Relaxed structures: SrCaSn2O6

In SrCaSn2O6, every Sn atom was replaced by Hf or Pb. Each began in the structure of SrCaSn2O6, and the atoms and the lattice relaxed within its symmetry.

SrCaSn2O6 (I-42m), unstable to distortion according to a learned potential, relaxed in LDA:
{"group": "I-42m", "cell": {"a": 5.541, "c": 8.118}, "sites": [["Ca", "2b", 0, 0, 0.5], ["O", "4c", 0, 0.5, 0], ["O", "8i", 0.1812, 0.1812, 0.7381], ["Sn", "4d", 0, 0.5, 0.25], ["Sr", "2a", 0, 0, 0]]}

SrCaHf2O6 (I-42m), unstable to distortion according to a learned potential, relaxed in LDA:
{"group": "I-42m", "cell": {"a": 5.585, "c": 8.166}, "sites": [["Ca", "2b", 0, 0, 0.5], ["Hf", "4d", 0, 0.5, 0.25], ["O", "4c", 0, 0.5, 0], ["O", "8i", 0.1801, 0.1801, 0.7369], ["Sr", "2a", 0, 0, 0]]}

SrCaPb2O6 (I-42m), unstable to distortion according to a learned potential, relaxed in LDA:
{"group": "I-42m", "cell": {"a": 5.721, "c": 8.469}, "sites": [["Ca", "2b", 0, 0, 0.5], ["O", "4c", 0, 0.5, 0], ["O", "8i", 0.166, 0.166, 0.7361], ["Pb", "4d", 0, 0.5, 0.25], ["Sr", "2a", 0, 0, 0]]}

SrCaPb2O6 (I-42m), held on the lattice of SrCaSn2O6, relaxed in LDA:
{"group": "I-42m", "cell": {"a": 5.541, "c": 8.118}, "sites": [["Ca", "2b", 0, 0, 0.5], ["O", "4c", 0, 0.5, 0], ["O", "8i", 0.1637, 0.1637, 0.7356], ["Pb", "4d", 0, 0.5, 0.25], ["Sr", "2a", 0, 0, 0]]}
